Relaxed structures: V5Cr4Zn

Films of V5Cr4Zn with (110) faces were cut to different thicknesses. Each has the bulk's composition, and bare surfaces. The in-plane lattice was held at the bulk's, and all atoms relaxed.

V5Cr4Zn (P4/mmm), relaxed in PBEsol:
{"group": "P4/mmm", "cell": {"a": 2.907, "c": 14.458}, "sites": [["Cr", "2h", 0.5, 0.5, 0.0987], ["Cr", "2h", 0.5, 0.5, 0.2986], ["V", "1a", 0, 0, 0], ["V", "2g", 0, 0, 0.1975], ["V", "2g", 0, 0, 0.3891], ["Zn", "1d", 0.5, 0.5, 0.5]]}

The (110) surface of V5Cr4Zn (P4/mmm), 4.1 Å film, relaxed in r2SCAN:
20
Lattice="14.5298 0 0 0 4.1419 0 0 0 15.0556" pbc="T T F"
Zn 7.265 0 6.253
Cr 1.421 0 6.631
Cr 4.285 0 6.581
Cr 10.245 0 6.581
Cr 13.109 0 6.631
V 0 2.071 6.612
V 2.867 2.071 6.592
V 11.663 2.071 6.592
V 5.62 2.071 6.749
V 8.91 2.071 6.749
V 5.62 0 8.307
V 8.91 0 8.307
V 0 0 8.444
Cr 1.421 2.071 8.425
Cr 13.109 2.071 8.425
V 2.867 0 8.464
V 11.663 0 8.464
Cr 4.285 2.071 8.475
Cr 10.245 2.071 8.475
Zn 7.265 2.071 8.803

The (110) surface of V5Cr4Zn (P4/mmm), 4.1 Å film, relaxed in PBEsol:
20
Lattice="14.4581 0 0 0 4.1112 0 0 0 15.0556" pbc="T T F"
Zn 7.229 0 6.247
Cr 1.415 0 6.64
Cr 4.259 0 6.591
Cr 10.2 0 6.591
Cr 13.043 0 6.64
V 0 2.056 6.609
V 2.85 2.056 6.59
V 11.608 2.056 6.59
V 5.593 2.056 6.755
V 8.865 2.056 6.755
V 5.593 0 8.301
V 8.865 0 8.301
V 0 0 8.447
Cr 1.415 2.056 8.416
Cr 13.043 2.056 8.416
V 2.85 0 8.466
V 11.608 0 8.466
Cr 4.259 2.056 8.465
Cr 10.2 2.056 8.465
Zn 7.229 2.056 8.809

The (110) surface of V5Cr4Zn (P4/mmm), 6.2 Å film, relaxed in r2SCAN:
30
Lattice="14.5298 0 0 0 4.1419 0 0 0 17.1112" pbc="T T F"
Cr 1.389 0 6.549
Zn 7.265 0 6.484
Cr 13.141 0 6.549
V 5.548 2.071 6.522
V 8.982 2.071 6.522
Cr 4.266 0 6.59
Cr 10.264 0 6.59
V 0 2.071 6.554
V 2.837 2.071 6.568
V 11.692 2.071 6.568
V 0 0 8.556
V 2.855 0 8.556
V 5.64 0 8.556
V 8.89 0 8.556
V 11.674 0 8.556
Cr 1.442 2.071 8.556
Cr 4.337 2.071 8.556
Zn 7.265 2.071 8.556
Cr 10.193 2.071 8.556
Cr 13.088 2.071 8.556
Cr 4.266 0 10.521
Cr 10.264 0 10.521
V 2.837 2.071 10.543
V 11.692 2.071 10.543
Cr 1.389 0 10.562
Zn 7.265 0 10.627
Cr 13.141 0 10.562
V 0 2.071 10.557
V 5.548 2.071 10.589
V 8.982 2.071 10.589

The (110) surface of V5Cr4Zn (P4/mmm), 6.2 Å film, relaxed in PBEsol:
30
Lattice="14.4581 0 0 0 4.1112 0 0 0 17.1112" pbc="T T F"
Zn 7.229 0 6.474
V 5.515 2.056 6.528
V 8.943 2.056 6.528
Cr 1.384 0 6.564
Cr 4.244 0 6.602
Cr 10.214 0 6.602
Cr 13.074 0 6.564
V 0 2.056 6.562
V 2.823 2.056 6.573
V 11.635 2.056 6.573
V 0 0 8.556
V 2.843 0 8.556
V 5.617 0 8.556
V 8.841 0 8.556
V 11.615 0 8.556
Cr 1.434 2.056 8.556
Cr 4.313 2.056 8.556
Zn 7.229 2.056 8.556
Cr 10.145 2.056 8.556
Cr 13.024 2.056 8.556
Cr 1.384 0 10.548
Cr 4.244 0 10.509
Cr 10.214 0 10.509
Cr 13.074 0 10.548
V 0 2.056 10.549
V 2.823 2.056 10.538
V 11.635 2.056 10.538
Zn 7.229 0 10.637
V 5.515 2.056 10.583
V 8.943 2.056 10.583

The (110) surface of V5Cr4Zn (P4/mmm), 8.2 Å film, relaxed in r2SCAN:
40
Lattice="14.5298 0 0 0 4.1419 0 0 0 19.1667" pbc="T T F"
Zn 7.265 0 6.367
V 5.563 2.071 6.531
V 8.967 2.071 6.531
Cr 1.406 0 6.581
Cr 4.28 0 6.572
Cr 10.25 0 6.572
Cr 13.123 0 6.581
V 0 2.071 6.596
V 2.859 2.071 6.592
V 11.671 2.071 6.592
V 5.666 0 8.445
V 8.864 0 8.445
Cr 1.446 2.071 8.55
Cr 13.084 2.071 8.55
V 0 0 8.561
V 2.867 0 8.552
V 11.662 0 8.552
Cr 4.359 2.071 8.552
Zn 7.265 2.071 8.613
Cr 10.171 2.071 8.552
Cr 1.446 0 10.617
Cr 4.359 0 10.615
Zn 7.265 0 10.554
Cr 10.171 0 10.615
Cr 13.084 0 10.617
V 0 2.071 10.606
V 2.867 2.071 10.614
V 11.662 2.071 10.614
V 5.666 2.071 10.722
V 8.864 2.071 10.722
V 0 0 12.57
V 2.859 0 12.574
V 5.563 0 12.635
V 8.967 0 12.635
V 11.671 0 12.574
Cr 1.406 2.071 12.585
Cr 4.28 2.071 12.595
Cr 10.25 2.071 12.595
Cr 13.123 2.071 12.585
Zn 7.265 2.071 12.8

The (110) surface of V5Cr4Zn (P4/mmm), 8.2 Å film, relaxed in PBEsol:
40
Lattice="14.4581 0 0 0 4.1112 0 0 0 19.1667" pbc="T T F"
Zn 7.229 0 6.369
V 5.538 2.056 6.547
V 8.921 2.056 6.547
Cr 1.399 0 6.608
Cr 4.255 0 6.595
Cr 10.203 0 6.595
Cr 13.059 0 6.608
V 0 2.056 6.608
V 2.848 2.056 6.606
V 11.611 2.056 6.606
V 5.644 0 8.455
V 8.814 0 8.455
V 0 0 8.57
V 2.856 0 8.562
V 11.602 0 8.562
Cr 1.437 2.056 8.557
Cr 4.334 2.056 8.561
Zn 7.229 2.056 8.609
Cr 10.124 2.056 8.561
Cr 13.021 2.056 8.557
Cr 1.437 0 10.609
Cr 4.334 0 10.606
Zn 7.229 0 10.557
Cr 10.124 0 10.606
Cr 13.021 0 10.609
V 0 2.056 10.597
V 2.856 2.056 10.605
V 11.602 2.056 10.605
V 5.644 2.056 10.712
V 8.814 2.056 10.712
V 0 0 12.559
V 2.848 0 12.561
V 5.538 0 12.619
V 8.921 0 12.619
V 11.611 0 12.561
Cr 1.399 2.056 12.559
Cr 4.255 2.056 12.572
Cr 10.203 2.056 12.572
Cr 13.059 2.056 12.559
Zn 7.229 2.056 12.798
